Relaxed structures: FePdP

In FePdP, one P atom in 8 was replaced by S, As or Sb. All runs used one cell of 24 atoms, in which the atoms and the lattice relaxed.

FePdP (P4/nmm), relaxed in PBEsol:
{"group": "P4/nmm", "origin": 2, "cell": {"a": 3.599, "c": 5.715}, "sites": [["Fe", "2a", 0.25, 0.75, 0], ["P", "2c", 0.25, 0.25, 0.7853], ["Pd", "2c", 0.25, 0.25, 0.3841]]}

FePdP (P4/nmm), relaxed in HSE06:
{"group": "P4/nmm", "origin": 2, "cell": {"a": 3.62, "c": 5.675}, "sites": [["Fe", "2a", 0.25, 0.75, 0], ["P", "2c", 0.25, 0.25, 0.7936], ["Pd", "2c", 0.25, 0.25, 0.392]]}

S substituting for P in FePdP (P4/nmm), 1 in 8, relaxed in PBEsol:
{"group": "I4mm", "cell": {"a": 7.209, "c": 11.418}, "sites": [["Fe", "8d", 0, 0.2476, 0.4985], ["Fe", "8d", 0, 0.2508, 0.0012], ["P", "2a", 0, 0, 0.8935], ["P", "4b", 0, 0.5, 0.3924], ["P", "8c", 0.2496, 0.2496, 0.6078], ["Pd", "2a", 0, 0, 0.1908], ["Pd", "2a", 0, 0, 0.6897], ["Pd", "4b", 0, 0.5, 0.1918], ["Pd", "8c", 0.2407, 0.2407, 0.8079], ["S", "2a", 0, 0, 0.3962]]}

S substituting for P in FePdP (P4/nmm), 1 in 8, relaxed in r2SCAN:
{"group": "I4mm", "cell": {"a": 7.294, "c": 11.434}, "sites": [["Fe", "8d", 0, 0.2478, 0.4994], ["Fe", "8d", 0, 0.2506, 0.0007], ["P", "2a", 0, 0, 0.896], ["P", "4b", 0, 0.5, 0.3955], ["P", "8c", 0.2499, 0.2499, 0.1047], ["Pd", "2a", 0, 0, 0.1933], ["Pd", "2a", 0, 0, 0.6925], ["Pd", "4b", 0, 0.5, 0.1948], ["Pd", "8c", 0.2416, 0.2416, 0.8047], ["S", "2a", 0, 0, 0.3994]]}

S substituting for P in FePdP (P4/nmm), 1 in 8, relaxed in HSE06:
{"group": "I4mm", "cell": {"a": 7.235, "c": 11.382}, "sites": [["Fe", "8d", 0, 0.2479, 0.5005], ["Fe", "8d", 0, 0.2505, 0.0001], ["P", "2a", 0, 0, 0.8956], ["P", "4b", 0, 0.5, 0.3957], ["P", "8c", 0.2488, 0.2488, 0.104], ["Pd", "2a", 0, 0, 0.1979], ["Pd", "2a", 0, 0, 0.6915], ["Pd", "4b", 0, 0.5, 0.195], ["Pd", "8c", 0.2417, 0.2417, 0.8036], ["S", "2a", 0, 0, 0.4009]]}

As substituting for P in FePdP (P4/nmm), 1 in 8, spin-polarized, relaxed in PBEsol:
{"group": "I4mm", "cell": {"a": 7.199, "c": 11.578}, "sites": [["As", "2a", 0, 0, 0.3858], ["Fe", "8d", 0, 0.2497, 0.9991], ["Fe", "8d", 0, 0.254, 0.5045], ["P", "2a", 0, 0, 0.8904], ["P", "4b", 0, 0.5, 0.3921], ["P", "8c", 0.2485, 0.2485, 0.1091], ["Pd", "2a", 0, 0, 0.1804], ["Pd", "2a", 0, 0, 0.6909], ["Pd", "4b", 0, 0.5, 0.1932], ["Pd", "8c", 0.2465, 0.2465, 0.8078]]}

As substituting for P in FePdP (P4/nmm), 1 in 8, spin-polarized, relaxed in r2SCAN (doubtful):
{"group": "I4mm", "cell": {"a": 7.21, "c": 11.867}, "sites": [["As", "2a", 0, 0, 0.3813], ["Fe", "8d", 0, 0.2521, 0.5044], ["Fe", "8d", 0, 0.2535, 0.9989], ["P", "2a", 0, 0, 0.8919], ["P", "4b", 0, 0.5, 0.3885], ["P", "8c", 0.2457, 0.2457, 0.1121], ["Pd", "2a", 0, 0, 0.1794], ["Pd", "2a", 0, 0, 0.6938], ["Pd", "4b", 0, 0.5, 0.1934], ["Pd", "8c", 0.2471, 0.2471, 0.8071]]}

As substituting for P in FePdP (P4/nmm), 1 in 8, spin-polarized, relaxed in HSE06 (doubtful):
{"group": "I4mm", "cell": {"a": 7.205, "c": 12.399}, "sites": [["As", "2a", 0, 0, 0.3709], ["Fe", "8d", 0, 0.2508, 0.9997], ["Fe", "8d", 0, 0.2543, 0.5031], ["P", "2a", 0, 0, 0.8761], ["P", "4b", 0, 0.5, 0.377], ["P", "8c", 0.2494, 0.2494, 0.1247], ["Pd", "2a", 0, 0, 0.1754], ["Pd", "2a", 0, 0, 0.687], ["Pd", "4b", 0, 0.5, 0.1899], ["Pd", "8c", 0.2447, 0.2447, 0.8118]]}

Sb substituting for P in FePdP (P4/nmm), 1 in 8, spin-polarized, relaxed in PBEsol:
{"group": "I4mm", "cell": {"a": 7.237, "c": 11.73}, "sites": [["Fe", "8d", 0, 0.2489, 0.997], ["Fe", "8d", 0, 0.2604, 0.5111], ["P", "2a", 0, 0, 0.8881], ["P", "4b", 0, 0.5, 0.3938], ["P", "8c", 0.2462, 0.2462, 0.1094], ["Pd", "2a", 0, 0, 0.1668], ["Pd", "2a", 0, 0, 0.6888], ["Pd", "4b", 0, 0.5, 0.1973], ["Pd", "8c", 0.2416, 0.2416, 0.8065], ["Sb", "2a", 0, 0, 0.3783]]}

Sb substituting for P in FePdP (P4/nmm), 1 in 8, spin-polarized, relaxed in r2SCAN (doubtful):
{"group": "I4mm", "cell": {"a": 7.255, "c": 12.02}, "sites": [["Fe", "8d", 0, 0.2468, 0.9978], ["Fe", "8d", 0, 0.2641, 0.51], ["P", "2a", 0, 0, 0.8832], ["P", "4b", 0, 0.5, 0.3913], ["P", "8c", 0.2498, 0.2498, 0.1118], ["Pd", "2a", 0, 0, 0.17], ["Pd", "2a", 0, 0, 0.6883], ["Pd", "4b", 0, 0.5, 0.1989], ["Pd", "8c", 0.2438, 0.2438, 0.805], ["Sb", "2a", 0, 0, 0.3796]]}

Sb substituting for P in FePdP (P4/nmm), 1 in 8, spin-polarized, relaxed in HSE06 (doubtful):
{"group": "I4mm", "cell": {"a": 7.246, "c": 12.618}, "sites": [["Fe", "8d", 0, 0.2546, 0.9988], ["Fe", "8d", 0, 0.2563, 0.5068], ["P", "2a", 0, 0, 0.8768], ["P", "4b", 0, 0.5, 0.3764], ["P", "8c", 0.2488, 0.2488, 0.1282], ["Pd", "2a", 0, 0, 0.1533], ["Pd", "2a", 0, 0, 0.6863], ["Pd", "4b", 0, 0.5, 0.1911], ["Pd", "8c", 0.2371, 0.2371, 0.8145], ["Sb", "2a", 0, 0, 0.3555]]}
